Relaxed structures: Ti2Pd2InSb

In Ti2Pd2InSb, one In atom in 4 was replaced by Ge, Cd or Sn. All runs used one cell of 24 atoms, in which the atoms and the lattice relaxed.

Ti2Pd2InSb (Fdd2), relaxed in r2SCAN:
{"group": "Fdd2", "cell": {"a": 8.718, "b": 8.72, "c": 12.384}, "sites": [["In", "8a", 0, 0, 0.25], ["Pd", "16b", 0.003, 0.253, 0.125], ["Sb", "8a", 0, 0, 0.75], ["Ti", "8a", 0, 0, 0.0046], ["Ti", "8a", 0, 0, 0.4954]]}

Ti2Pd2InSb (Fdd2), relaxed in PBEsol:
{"group": "Fdd2", "cell": {"a": 8.661, "b": 8.663, "c": 12.294}, "sites": [["In", "8a", 0, 0, 0.25], ["Pd", "16b", 0.0033, 0.2532, 0.125], ["Sb", "8a", 0, 0, 0.75], ["Ti", "8a", 0, 0, 0.0043], ["Ti", "8a", 0, 0, 0.4957]]}

Ge substituting for In in Ti2Pd2InSb (Fdd2), 1 in 4, relaxed in r2SCAN:
24
Lattice="-3.0673 3.0678 6.1652 3.0673 -3.0678 6.1652 6.1364 6.1372 0" pbc="T T T"
Ti 0.007 0.015 3.026
Sb 3.068 0 3.092
Ge 0 3.068 3.083
Ti 3.051 3.071 3.139
In 6.136 3.069 3.085
Pd 1.48 1.554 4.568
Pd 4.601 4.642 4.625
Ti 0 3.068 6.077
Ti 6.136 3.069 6.135
In 3.065 -3.057 6.165
Sb 0.013 -0.003 6.165
Ti 3.068 0 6.219
Sb 6.122 0.003 6.165
In 3.071 3.057 6.165
Ti 3.069 6.137 6.228
Pd -1.49 1.537 7.705
Pd 1.49 4.599 7.705
Pd 1.562 -1.473 7.766
Pd 4.574 1.474 7.766
Ti 3.061 3.053 9.191
Sb 6.136 3.069 9.234
Ti 0.017 -0.002 9.304
Pd 1.588 1.515 10.733
Pd 4.603 4.564 10.79

Ge substituting for In in Ti2Pd2InSb (Fdd2), 1 in 4, relaxed in PBEsol:
24
Lattice="-3.0475 3.0477 6.1212 3.0475 -3.0477 6.1212 6.0962 6.0967 0" pbc="T T T"
Ti 0.005 0.013 3.007
Sb 3.048 0 3.073
Ge 0 3.048 3.061
Ti 3.034 3.05 3.113
In 6.096 3.049 3.063
Pd 1.468 1.542 4.534
Pd 4.57 4.614 4.592
Ti 0 3.048 6.04
In 3.045 -3.034 6.122
Sb 0.014 -0.004 6.122
Sb 6.081 0.004 6.122
In 3.051 3.035 6.122
Ti 6.096 3.049 6.095
Ti 3.048 0 6.168
Ti 3.048 6.096 6.18
Pd -1.477 1.527 7.65
Pd 1.478 4.569 7.65
Pd 1.55 -1.462 7.711
Pd 4.546 1.463 7.711
Ti 3.043 3.035 9.128
Ti 0.015 -0.001 9.234
Sb 6.096 3.049 9.165
Pd 1.58 1.507 10.655
Pd 4.574 4.531 10.714

Cd substituting for In in Ti2Pd2InSb (Fdd2), 1 in 4, spin-polarized, relaxed in r2SCAN:
24
Lattice="-3.085 3.0846 6.2041 3.085 -3.0846 6.2041 6.153 6.1521 0" pbc="T T T"
Ti 0.004 0.008 3.047
Cd -0.004 3.08 3.106
In 6.157 3.072 3.105
Sb 3.072 6.156 3.116
Ti 3.069 3.074 3.156
Pd 1.55 1.492 4.661
Pd 4.616 4.649 4.657
Ti -0.004 3.08 6.135
Ti 6.157 3.072 6.145
Sb -0.001 0.005 6.207
In -3.079 3.083 6.206
In 3.071 3.078 6.206
Sb -0.007 6.156 6.207
Ti 3.081 -0.004 6.264
Ti 3.072 6.156 6.261
Pd 4.667 1.548 7.741
Pd 7.648 4.596 7.741
Pd -1.509 1.542 7.753
Pd 1.5 4.619 7.753
Sb -0.004 3.08 9.299
Ti 3.072 3.068 9.251
Ti 0.008 0.003 9.36
Pd 1.527 1.584 10.865
Pd 4.614 4.579 10.861

Cd substituting for In in Ti2Pd2InSb (Fdd2), 1 in 4, spin-polarized, relaxed in PBEsol:
24
Lattice="-3.0619 3.0612 6.1623 3.0619 -3.0612 6.1623 6.1129 6.1114 0" pbc="T T T"
Ti 0.002 0.014 3.029
Cd -0.003 3.058 3.084
Ti 3.042 3.055 3.131
In 6.116 3.053 3.083
Sb 3.054 6.114 3.091
Pd 1.54 1.479 4.633
Pd 4.585 4.622 4.624
Ti -0.003 3.058 6.097
Ti 6.116 3.053 6.106
Sb -0.003 0.003 6.164
Ti 3.059 -0.003 6.226
In -3.058 3.058 6.164
In 3.053 3.059 6.164
Sb -0.003 6.114 6.164
Ti 3.054 6.114 6.213
Pd -1.493 1.53 7.701
Pd 4.637 1.537 7.69
Pd 1.488 4.587 7.701
Pd 7.594 4.569 7.69
Ti 3.055 3.042 9.191
Sb -0.003 3.058 9.237
Ti 0.014 0.001 9.294
Pd 1.517 1.577 10.795
Pd 4.584 4.545 10.786

Sn substituting for In in Ti2Pd2InSb (Fdd2), 1 in 4, relaxed in r2SCAN:
24
Lattice="-3.0811 3.0813 6.1982 3.0811 -3.0813 6.1982 6.166 6.1664 0" pbc="T T T"
In 0 0 0
Ti 6.168 6.148 3.04
In 6.165 3.084 3.1
Ti 3.101 3.088 3.158
Pd 1.532 1.514 4.636
Pd 4.625 4.662 4.649
Sb 0 -0.001 6.197
Ti 3.082 0.001 6.229
Sb 6.164 0.003 6.197
Ti 0.001 3.082 6.155
In 3.083 3.083 6.198
Ti 6.165 3.084 6.153
Ti 3.084 6.165 6.258
Pd -1.502 1.54 7.751
Pd 4.65 1.53 7.759
Pd 1.504 4.625 7.751
Pd 7.68 4.638 7.759
Ti 3.081 3.102 9.239
Sn 3.082 0.001 9.295
Sb 0.001 3.082 9.295
Sb 6.165 3.084 9.295
Ti 6.148 6.162 9.356
Pd 1.551 1.569 10.835
Pd 4.624 4.588 10.847

Sn substituting for In in Ti2Pd2InSb (Fdd2), 1 in 4, relaxed in PBEsol:
24
Lattice="-3.0609 3.0611 6.1531 3.0609 -3.0611 6.1531 6.1252 6.1255 0" pbc="T T T"
Ti 6.126 6.108 3.021
Sb 3.062 0.001 3.075
Ti 3.08 3.067 3.131
In 6.124 3.064 3.078
Pd 1.52 1.501 4.602
Pd 4.594 4.634 4.615
Ti 0.001 3.062 6.113
Ti 6.124 3.064 6.111
In 3.06 -3.06 6.154
Sb 0 -0.001 6.153
Ti 3.062 0.001 6.181
Sb 6.123 0.003 6.153
In 3.063 3.061 6.154
Ti 3.063 6.125 6.209
Pd -1.489 1.53 7.694
Pd 4.622 1.52 7.703
Pd 1.491 4.594 7.694
Pd 7.627 4.608 7.703
Sn 3.062 0.001 9.227
Ti 3.062 3.081 9.174
Sb 6.124 3.064 9.227
Ti 6.107 6.122 9.284
Pd 1.542 1.562 10.755
Pd 4.594 4.554 10.768
